Computed properties of InSbTe2 (Fd-3m)

InSbTe2 was modelled from InSbTe2 (R-3m) by rearranging the In and Sb atoms into a pattern of space group Fd-3m.

Method
We optimised the atoms and lattice with plane-wave r2SCAN in VASP, keeping the symmetry. For comparison we relaxed it with PBEsol (VASP) and the machine-learned potential PET-OMAD-S.

Computing times, on virtual CPUs of a shared Intel Xeon server
Method | k-points | One run
r2SCAN (VASP) | 5×5×5 | not given
r2SCAN (GPAW) | 5×5×5 | 23 min on 8 CPUs
PBEsol (VASP) | 5×5×5 | not given
LMBJ (VASP) | 5×5×5 | not given
PBE0 (VASP) | 2×2×2 | not given
PET-OMAD-S | n/a | under 1 s on 1 CPU
One run is the wall time to compute the 16-atom cell from scratch, at fixed geometry with those k-points, plus any analysis of its bands, orbitals and charges, which differs between methods. Semilocal runs correct the energies, forces and stresses of PBE0 (VASP) for a coarse k-mesh, and a single run's time leaves them out.

Structure
{"space_group": "Fd-3m (No. 227, origin choice 1)", "abc_angstrom": [12.711, 12.711, 12.711], "angles": [90, 90, 90], "sites": [["In", "16d", 0.125, 0.125, 0.625], ["Sb", "16c", 0.125, 0.125, 0.125], ["Te", "32e", 0.129, 0.129, 0.371]]}

In has 6 Te at 3.23 Å; Sb has 6 Te at 3.13 Å.

Stability
At 0 K, PET-OMAD-S finds no imaginary vibration at the zone centre.

Properties
Formation energy (eV/atom): r2SCAN gives −0.201, PBEsol gives −0.169, PET-OMAD-S gives −0.168
Volume per atom (Å³): r2SCAN gives 32.09, PBEsol gives 30.79, PET-OMAD-S gives 30.56
Bulk modulus (GPa): PET-OMAD-S gives 35

It has no band gap in r2SCAN.